Relaxed structures: Sn2GeSSe5

In Sn2GeSSe5, one Sn atom in 8 (site 1 of 2) was replaced by Al, Si or Bi. All runs used one cell of 36 atoms, in which the atoms and the lattice relaxed.

Sn2GeSSe5 (P3m1), relaxed in r2SCAN+D3(BJ) (our DFT code):
{"group": "P3m1", "cell": {"a": 3.726, "c": 18.494}, "sites": [["Ge", "1b", "1/3", "2/3", 0.3275], ["S", "1a", 0, 0, 0.2567], ["Se", "1a", 0, 0, 0.5753], ["Se", "1a", 0, 0, 0.9213], ["Se", "1c", "2/3", "1/3", 0.0947], ["Se", "1c", "2/3", "1/3", 0.4052], ["Se", "1c", "2/3", "1/3", 0.7488], ["Sn", "1b", "1/3", "2/3", 0.0082], ["Sn", "1b", "1/3", "2/3", 0.6622]]}

Sn2GeSSe5 (P3m1), relaxed in rVV10 (our DFT code):
{"group": "P3m1", "cell": {"a": 3.841, "c": 17.964}, "sites": [["Ge", "1b", "1/3", "2/3", 0.326], ["S", "1a", 0, 0, 0.2516], ["Se", "1a", 0, 0, 0.569], ["Se", "1a", 0, 0, 0.9205], ["Se", "1c", "2/3", "1/3", 0.1024], ["Se", "1c", "2/3", "1/3", 0.4076], ["Se", "1c", "2/3", "1/3", 0.7511], ["Sn", "1b", "1/3", "2/3", 0.0116], ["Sn", "1b", "1/3", "2/3", 0.6601]]}

Sn2GeSSe5 (P3m1), relaxed in LDA (VASP):
{"group": "P3m1", "cell": {"a": 3.711, "c": 17.635}, "sites": [["Ge", "1b", "1/3", "2/3", 0.3247], ["S", "1a", 0, 0, 0.2503], ["Se", "1a", 0, 0, 0.5683], ["Se", "1a", 0, 0, 0.9219], ["Se", "1c", "2/3", "1/3", 0.1046], ["Se", "1c", "2/3", "1/3", 0.4063], ["Se", "1c", "2/3", "1/3", 0.751], ["Sn", "1b", "1/3", "2/3", 0.0133], ["Sn", "1b", "1/3", "2/3", 0.6597]]}

Sn2GeSSe5 (P3m1), relaxed in r2SCAN+rVV10 (our DFT code):
{"group": "P3m1", "cell": {"a": 3.728, "c": 18.52}, "sites": [["Ge", "1b", "1/3", "2/3", 0.3276], ["S", "1a", 0, 0, 0.2567], ["Se", "1a", 0, 0, 0.5752], ["Se", "1a", 0, 0, 0.9214], ["Se", "1c", "2/3", "1/3", 0.0948], ["Se", "1c", "2/3", "1/3", 0.4053], ["Se", "1c", "2/3", "1/3", 0.7487], ["Sn", "1b", "1/3", "2/3", 0.0082], ["Sn", "1b", "1/3", "2/3", 0.662]]}

Sn2GeSSe5 (P3m1), relaxed in SCAN+rVV10 (VASP):
{"group": "P3m1", "cell": {"a": 3.736, "c": 18.547}, "sites": [["Ge", "1b", "1/3", "2/3", 0.3266], ["S", "1a", 0, 0, 0.2557], ["Se", "1a", 0, 0, 0.5772], ["Se", "1a", 0, 0, 0.9207], ["Se", "1c", "2/3", "1/3", 0.0938], ["Se", "1c", "2/3", "1/3", 0.4045], ["Se", "1c", "2/3", "1/3", 0.7504], ["Sn", "1b", "1/3", "2/3", 0.0073], ["Sn", "1b", "1/3", "2/3", 0.6639]]}

Sn2GeSSe5 (P3m1), relaxed in HSE06+D3(BJ) (our DFT code):
{"group": "P3m1", "cell": {"a": 3.681, "c": 17.669}, "sites": [["Ge", "1b", "1/3", "2/3", 0.3278], ["S", "1a", 0, 0, 0.2545], ["Se", "1a", 0, 0, 0.5719], ["Se", "1a", 0, 0, 0.9169], ["Se", "1c", "2/3", "1/3", 0.0978], ["Se", "1c", "2/3", "1/3", 0.4085], ["Se", "1c", "2/3", "1/3", 0.7528], ["Sn", "1b", "1/3", "2/3", 0.0075], ["Sn", "1b", "1/3", "2/3", 0.6624]]}

Al substituting for Sn (site 1 of 2) in Sn2GeSSe5 (P3m1), 1 in 8, relaxed in r2SCAN+D3(BJ) (our DFT code):
{"group": "P3m1", "cell": {"a": 7.384, "c": 18.572}, "sites": [["Al", "1a", 0, 0, 0.0073], ["Ge", "1a", 0, 0, 0.3273], ["Ge", "3d", 0.0004, 0.5002, 0.3272], ["S", "1b", "1/3", "2/3", 0.2562], ["S", "3d", 0.3328, 0.1664, 0.2563], ["Se", "1b", "1/3", "2/3", 0.5762], ["Se", "1b", "1/3", "2/3", 0.9187], ["Se", "1c", "2/3", "1/3", 0.0956], ["Se", "1c", "2/3", "1/3", 0.4052], ["Se", "1c", "2/3", "1/3", 0.7504], ["Se", "3d", 0.1599, 0.3199, 0.0911], ["Se", "3d", 0.1665, 0.333, 0.4054], ["Se", "3d", 0.1665, 0.333, 0.7502], ["Se", "3d", 0.3198, 0.1599, 0.9232], ["Se", "3d", 0.3335, 0.1667, 0.576], ["Sn", "1a", 0, 0, 0.6629], ["Sn", "3d", 0.0001, 0.5, 0.0074], ["Sn", "3d", 0.5001, 0.0003, 0.6633]]}

Al substituting for Sn (site 1 of 2) in Sn2GeSSe5 (P3m1), 1 in 8, relaxed in rVV10 (our DFT code) (doubtful: it relaxed to a cell whose proportions differ from the given one's by over 8%):
{"group": "P3m1", "cell": {"a": 7.699, "c": 17.411}, "sites": [["Al", "1a", 0, 0, 0.0141], ["Ge", "1a", 0, 0, 0.3204], ["Ge", "3d", 0.0026, 0.5013, 0.3206], ["S", "1b", "1/3", "2/3", 0.2436], ["S", "3d", 0.3335, 0.1667, 0.2439], ["Se", "1b", "1/3", "2/3", 0.5685], ["Se", "1b", "1/3", "2/3", 0.9211], ["Se", "1c", "2/3", "1/3", 0.108], ["Se", "1c", "2/3", "1/3", 0.4037], ["Se", "1c", "2/3", "1/3", 0.7565], ["Se", "3d", 0.1592, 0.3184, 0.1036], ["Se", "3d", 0.1669, 0.3338, 0.7563], ["Se", "3d", 0.1673, 0.3346, 0.4046], ["Se", "3d", 0.3169, 0.1585, 0.9261], ["Se", "3d", 0.3334, 0.1667, 0.5684], ["Sn", "1a", 0, 0, 0.6628], ["Sn", "3d", 0.5001, 0.0002, 0.0143], ["Sn", "3d", 0.5003, 0.0007, 0.6625]]}

Al substituting for Sn (site 1 of 2) in Sn2GeSSe5 (P3m1), 1 in 8, relaxed in r2SCAN+rVV10 (our DFT code):
{"group": "P3m1", "cell": {"a": 7.388, "c": 18.615}, "sites": [["Al", "1a", 0, 0, 0.0073], ["Ge", "1a", 0, 0, 0.3274], ["Ge", "3d", 0.0004, 0.5002, 0.3273], ["S", "1b", "1/3", "2/3", 0.2562], ["S", "3d", 0.333, 0.1665, 0.2564], ["Se", "1b", "1/3", "2/3", 0.5763], ["Se", "1b", "1/3", "2/3", 0.9188], ["Se", "1c", "2/3", "1/3", 0.0955], ["Se", "1c", "2/3", "1/3", 0.4052], ["Se", "1c", "2/3", "1/3", 0.7503], ["Se", "3d", 0.16, 0.32, 0.0912], ["Se", "3d", 0.1665, 0.333, 0.75], ["Se", "3d", 0.1666, 0.3332, 0.4054], ["Se", "3d", 0.3199, 0.16, 0.9232], ["Se", "3d", 0.3335, 0.1668, 0.576], ["Sn", "1a", 0, 0, 0.6628], ["Sn", "3d", 0.0001, 0.5, 0.0074], ["Sn", "3d", 0.5002, 0.0003, 0.6632]]}

Al substituting for Sn (site 1 of 2) in Sn2GeSSe5 (P3m1), 1 in 8, relaxed in SCAN+rVV10 (VASP):
{"group": "P3m1", "cell": {"a": 7.398, "c": 18.663}, "sites": [["Al", "1a", 0, 0, 0.0081], ["Ge", "1a", 0, 0, 0.3254], ["Ge", "3d", 0.0011, 0.5006, 0.3258], ["S", "1b", "1/3", "2/3", 0.2546], ["S", "3d", 0.3329, 0.1665, 0.2547], ["Se", "1b", "1/3", "2/3", 0.5777], ["Se", "1b", "1/3", "2/3", 0.9191], ["Se", "1c", "2/3", "1/3", 0.0954], ["Se", "1c", "2/3", "1/3", 0.4035], ["Se", "1c", "2/3", "1/3", 0.7515], ["Se", "3d", 0.1598, 0.3197, 0.0913], ["Se", "3d", 0.1665, 0.333, 0.4039], ["Se", "3d", 0.1665, 0.333, 0.7512], ["Se", "3d", 0.3185, 0.1593, 0.9239], ["Se", "3d", 0.3335, 0.1668, 0.5775], ["Sn", "1a", 0, 0, 0.6642], ["Sn", "3d", 0.0001, 0.5, 0.0075], ["Sn", "3d", 0.5001, 0.0003, 0.6645]]}

Al substituting for Sn (site 1 of 2) in Sn2GeSSe5 (P3m1), 1 in 8, relaxed in HSE06+D3(BJ) (our DFT code):
{"group": "P3m1", "cell": {"a": 7.28, "c": 17.849}, "sites": [["Al", "1a", 0, 0, 0.0066], ["Ge", "1a", 0, 0, 0.3283], ["Ge", "3d", 0.0003, 0.5001, 0.3279], ["S", "1b", "1/3", "2/3", 0.2548], ["S", "3d", 0.3332, 0.1666, 0.2549], ["Se", "1b", "1/3", "2/3", 0.5728], ["Se", "1b", "1/3", "2/3", 0.9143], ["Se", "1c", "2/3", "1/3", 0.0986], ["Se", "1c", "2/3", "1/3", 0.4086], ["Se", "1c", "2/3", "1/3", 0.7536], ["Se", "3d", 0.16, 0.32, 0.094], ["Se", "3d", 0.1664, 0.3327, 0.7535], ["Se", "3d", 0.1669, 0.3337, 0.4088], ["Se", "3d", 0.3202, 0.1601, 0.9186], ["Se", "3d", 0.3337, 0.1668, 0.5724], ["Sn", "1a", 0, 0, 0.6625], ["Sn", "3d", 0.0001, 0.5, 0.0068], ["Sn", "3d", 0.5002, 0.0004, 0.6631]]}

Si substituting for Sn (site 1 of 2) in Sn2GeSSe5 (P3m1), 1 in 8, relaxed in r2SCAN+D3(BJ) (our DFT code):
{"group": "P3m1", "cell": {"a": 7.398, "c": 18.476}, "sites": [["Ge", "1a", 0, 0, 0.3266], ["Ge", "3d", 0.5002, 0.0003, 0.3264], ["S", "1b", "1/3", "2/3", 0.2546], ["S", "3d", 0.3338, 0.1669, 0.2553], ["Se", "1b", "1/3", "2/3", 0.5759], ["Se", "1b", "1/3", "2/3", 0.9213], ["Se", "1c", "2/3", "1/3", 0.0945], ["Se", "1c", "2/3", "1/3", 0.4048], ["Se", "1c", "2/3", "1/3", 0.751], ["Se", "3d", 0.1551, 0.3102, 0.0905], ["Se", "3d", 0.1666, 0.3333, 0.7504], ["Se", "3d", 0.1668, 0.3335, 0.4046], ["Se", "3d", 0.31, 0.155, 0.9254], ["Se", "3d", 0.3336, 0.1668, 0.576], ["Si", "1a", 0, 0, 0.0081], ["Sn", "1a", 0, 0, 0.6632], ["Sn", "3d", 0.0001, 0.5, 0.6634], ["Sn", "3d", 0.5, 0, 0.0081]]}

Si substituting for Sn (site 1 of 2) in Sn2GeSSe5 (P3m1), 1 in 8, relaxed in rVV10 (our DFT code):
{"group": "P3m1", "cell": {"a": 7.601, "c": 18.116}, "sites": [["Ge", "1a", 0, 0, 0.3258], ["Ge", "3d", 0.5005, 0.001, 0.3249], ["S", "1b", "1/3", "2/3", 0.2493], ["S", "3d", 0.3374, 0.1687, 0.2508], ["Se", "1b", "1/3", "2/3", 0.5707], ["Se", "1b", "1/3", "2/3", 0.9202], ["Se", "1c", "2/3", "1/3", 0.1002], ["Se", "1c", "2/3", "1/3", 0.4077], ["Se", "1c", "2/3", "1/3", 0.7537], ["Se", "3d", 0.1546, 0.3091, 0.0964], ["Se", "3d", 0.1671, 0.3342, 0.7529], ["Se", "3d", 0.1672, 0.3343, 0.4068], ["Se", "3d", 0.3066, 0.1533, 0.9244], ["Se", "3d", 0.3332, 0.1666, 0.5712], ["Si", "1a", 0, 0, 0.0109], ["Sn", "1a", 0, 0, 0.6623], ["Sn", "3d", 0.5, 0.0001, 0.662], ["Sn", "3d", 0.5001, 0.0003, 0.0104]]}

Si substituting for Sn (site 1 of 2) in Sn2GeSSe5 (P3m1), 1 in 8, relaxed in r2SCAN+rVV10 (our DFT code):
{"group": "P3m1", "cell": {"a": 7.403, "c": 18.507}, "sites": [["Ge", "1a", 0, 0, 0.3267], ["Ge", "3d", 0.5002, 0.0003, 0.3265], ["S", "1b", "1/3", "2/3", 0.2546], ["S", "3d", 0.3338, 0.1669, 0.2553], ["Se", "1b", "1/3", "2/3", 0.5759], ["Se", "1b", "1/3", "2/3", 0.9214], ["Se", "1c", "2/3", "1/3", 0.0945], ["Se", "1c", "2/3", "1/3", 0.405], ["Se", "1c", "2/3", "1/3", 0.7508], ["Se", "3d", 0.1552, 0.3103, 0.0905], ["Se", "3d", 0.1667, 0.3333, 0.7503], ["Se", "3d", 0.1668, 0.3335, 0.4047], ["Se", "3d", 0.3101, 0.155, 0.9254], ["Se", "3d", 0.3336, 0.1668, 0.576], ["Si", "1a", 0, 0, 0.0081], ["Sn", "1a", 0, 0, 0.6631], ["Sn", "3d", 0.0001, 0.5, 0.6633], ["Sn", "3d", 0.5, 0, 0.0081]]}

Si substituting for Sn (site 1 of 2) in Sn2GeSSe5 (P3m1), 1 in 8, relaxed in SCAN+rVV10 (VASP):
{"group": "P3m1", "cell": {"a": 7.416, "c": 18.541}, "sites": [["Ge", "1a", 0, 0, 0.3267], ["Ge", "3d", 0.5009, 0.0018, 0.3262], ["S", "1b", "1/3", "2/3", 0.2546], ["S", "3d", 0.3344, 0.1672, 0.255], ["Se", "1b", "1/3", "2/3", 0.5765], ["Se", "1b", "1/3", "2/3", 0.921], ["Se", "1c", "2/3", "1/3", 0.0937], ["Se", "1c", "2/3", "1/3", 0.4052], ["Se", "1c", "2/3", "1/3", 0.7513], ["Se", "3d", 0.1548, 0.3095, 0.0898], ["Se", "3d", 0.1666, 0.3332, 0.4045], ["Se", "3d", 0.1668, 0.3336, 0.7508], ["Se", "3d", 0.3086, 0.1543, 0.9253], ["Se", "3d", 0.3334, 0.1667, 0.5767], ["Si", "1a", 0, 0, 0.0079], ["Sn", "1a", 0, 0, 0.664], ["Sn", "3d", 0, 0.5, 0.0075], ["Sn", "3d", 0, 0.5, 0.6639]]}

Si substituting for Sn (site 1 of 2) in Sn2GeSSe5 (P3m1), 1 in 8, relaxed in HSE06+D3(BJ) (our DFT code):
{"group": "P3m1", "cell": {"a": 7.308, "c": 17.665}, "sites": [["Ge", "1a", 0, 0, 0.3271], ["Ge", "3d", 0.5002, 0.0004, 0.3266], ["S", "1b", "1/3", "2/3", 0.2522], ["S", "3d", 0.3336, 0.1668, 0.2532], ["Se", "1b", "1/3", "2/3", 0.5725], ["Se", "1b", "1/3", "2/3", 0.9168], ["Se", "1c", "2/3", "1/3", 0.0975], ["Se", "1c", "2/3", "1/3", 0.4082], ["Se", "1c", "2/3", "1/3", 0.7553], ["Se", "3d", 0.155, 0.3099, 0.093], ["Se", "3d", 0.1666, 0.3333, 0.7544], ["Se", "3d", 0.1669, 0.3338, 0.4079], ["Se", "3d", 0.3098, 0.1549, 0.9213], ["Se", "3d", 0.3338, 0.1669, 0.5725], ["Si", "1a", 0, 0, 0.0073], ["Sn", "1a", 0, 0, 0.6633], ["Sn", "3d", 0, 0.5, 0.0073], ["Sn", "3d", 0, 0.5, 0.6637]]}

Bi substituting for Sn (site 1 of 2) in Sn2GeSSe5 (P3m1), 1 in 8, relaxed in r2SCAN+D3(BJ) (our DFT code):
{"group": "P3m1", "cell": {"a": 7.483, "c": 18.475}, "sites": [["Bi", "1a", 0, 0, 0.0079], ["Ge", "1a", 0, 0, 0.3284], ["Ge", "3d", 0.5, 0, 0.3286], ["S", "1b", "1/3", "2/3", 0.2579], ["S", "3d", 0.3329, 0.1665, 0.2576], ["Se", "1b", "1/3", "2/3", 0.5747], ["Se", "1b", "1/3", "2/3", 0.9212], ["Se", "1c", "2/3", "1/3", 0.0946], ["Se", "1c", "2/3", "1/3", 0.4061], ["Se", "1c", "2/3", "1/3", 0.7478], ["Se", "3d", 0.1664, 0.3327, 0.4062], ["Se", "3d", 0.1667, 0.3334, 0.7479], ["Se", "3d", 0.1737, 0.3473, 0.0975], ["Se", "3d", 0.3332, 0.1666, 0.5747], ["Se", "3d", 0.348, 0.174, 0.9182], ["Sn", "1a", 0, 0, 0.6614], ["Sn", "3d", 0, 0.5, 0.6613], ["Sn", "3d", 0.5, 0, 0.0081]]}

Bi substituting for Sn (site 1 of 2) in Sn2GeSSe5 (P3m1), 1 in 8, relaxed in rVV10 (our DFT code) (doubtful: it relaxed to a cell whose proportions differ from the given one's by over 8%):
{"group": "P3m1", "cell": {"a": 7.793, "c": 17.181}, "sites": [["Bi", "1a", 0, 0, 0.0093], ["Ge", "1a", 0, 0, 0.3287], ["Ge", "3d", 0.0003, 0.5002, 0.3293], ["S", "1b", "1/3", "2/3", 0.2515], ["S", "3d", 0.3323, 0.1662, 0.2519], ["Se", "1b", "1/3", "2/3", 0.5621], ["Se", "1b", "1/3", "2/3", 0.9174], ["Se", "1c", "2/3", "1/3", 0.1071], ["Se", "1c", "2/3", "1/3", 0.4134], ["Se", "1c", "2/3", "1/3", 0.7517], ["Se", "3d", 0.1658, 0.3316, 0.7512], ["Se", "3d", 0.1665, 0.3329, 0.4146], ["Se", "3d", 0.1724, 0.3448, 0.1097], ["Se", "3d", 0.334, 0.167, 0.5611], ["Se", "3d", 0.3507, 0.1754, 0.9136], ["Sn", "1a", 0, 0, 0.6559], ["Sn", "3d", 0.0003, 0.5002, 0.6573], ["Sn", "3d", 0.0004, 0.5002, 0.0124]]}

Bi substituting for Sn (site 1 of 2) in Sn2GeSSe5 (P3m1), 1 in 8, relaxed in LDA (VASP) (doubtful: it relaxed to a cell whose proportions differ from the given one's by over 8%):
{"group": "P3m1", "cell": {"a": 7.538, "c": 16.634}, "sites": [["Bi", "1a", 0, 0, 0.0092], ["Ge", "1a", 0, 0, 0.3293], ["Ge", "3d", 0, 0.5, 0.3293], ["S", "1b", "1/3", "2/3", 0.2508], ["S", "3d", 0.3325, 0.1663, 0.2515], ["Se", "1b", "1/3", "2/3", 0.5599], ["Se", "1b", "1/3", "2/3", 0.9164], ["Se", "1c", "2/3", "1/3", 0.1093], ["Se", "1c", "2/3", "1/3", 0.4144], ["Se", "1c", "2/3", "1/3", 0.7531], ["Se", "3d", 0.1653, 0.3305, 0.7522], ["Se", "3d", 0.1666, 0.3332, 0.4156], ["Se", "3d", 0.1721, 0.3442, 0.112], ["Se", "3d", 0.3344, 0.1672, 0.5587], ["Se", "3d", 0.3521, 0.176, 0.912], ["Sn", "1a", 0, 0, 0.6547], ["Sn", "3d", 0.0003, 0.5002, 0.0129], ["Sn", "3d", 0.0004, 0.5002, 0.6568]]}

Bi substituting for Sn (site 1 of 2) in Sn2GeSSe5 (P3m1), 1 in 8, relaxed in r2SCAN+rVV10 (our DFT code):
{"group": "P3m1", "cell": {"a": 7.485, "c": 18.515}, "sites": [["Bi", "1a", 0, 0, 0.0078], ["Ge", "1a", 0, 0, 0.3284], ["Ge", "3d", 0, 0.5, 0.3287], ["S", "1b", "1/3", "2/3", 0.2579], ["S", "3d", 0.3326, 0.1663, 0.2576], ["Se", "1b", "1/3", "2/3", 0.5748], ["Se", "1b", "1/3", "2/3", 0.9212], ["Se", "1c", "2/3", "1/3", 0.0945], ["Se", "1c", "2/3", "1/3", 0.4061], ["Se", "1c", "2/3", "1/3", 0.7477], ["Se", "3d", 0.1663, 0.3326, 0.4062], ["Se", "3d", 0.1667, 0.3334, 0.7479], ["Se", "3d", 0.1735, 0.3471, 0.0973], ["Se", "3d", 0.3332, 0.1666, 0.5748], ["Se", "3d", 0.3479, 0.1739, 0.9182], ["Sn", "1a", 0, 0, 0.6614], ["Sn", "3d", 0.0001, 0.5, 0.6613], ["Sn", "3d", 0.5, 0, 0.008]]}

Bi substituting for Sn (site 1 of 2) in Sn2GeSSe5 (P3m1), 1 in 8, relaxed in SCAN+rVV10 (VASP):
{"group": "P3m1", "cell": {"a": 7.501, "c": 18.517}, "sites": [["Bi", "1a", 0, 0, 0.0076], ["Ge", "1a", 0, 0, 0.3305], ["Ge", "3d", 0.5001, 0.0001, 0.3304], ["S", "1b", "1/3", "2/3", 0.2593], ["S", "3d", 0.3327, 0.1663, 0.2592], ["Se", "1b", "1/3", "2/3", 0.5738], ["Se", "1b", "1/3", "2/3", 0.9206], ["Se", "1c", "2/3", "1/3", 0.094], ["Se", "1c", "2/3", "1/3", 0.4077], ["Se", "1c", "2/3", "1/3", 0.7467], ["Se", "3d", 0.1664, 0.3329, 0.4079], ["Se", "3d", 0.1666, 0.3332, 0.7467], ["Se", "3d", 0.174, 0.348, 0.0969], ["Se", "3d", 0.3334, 0.1667, 0.5737], ["Se", "3d", 0.3482, 0.1741, 0.9176], ["Sn", "1a", 0, 0, 0.66], ["Sn", "3d", 0.0001, 0.5, 0.6602], ["Sn", "3d", 0.5, 0.0001, 0.0073]]}
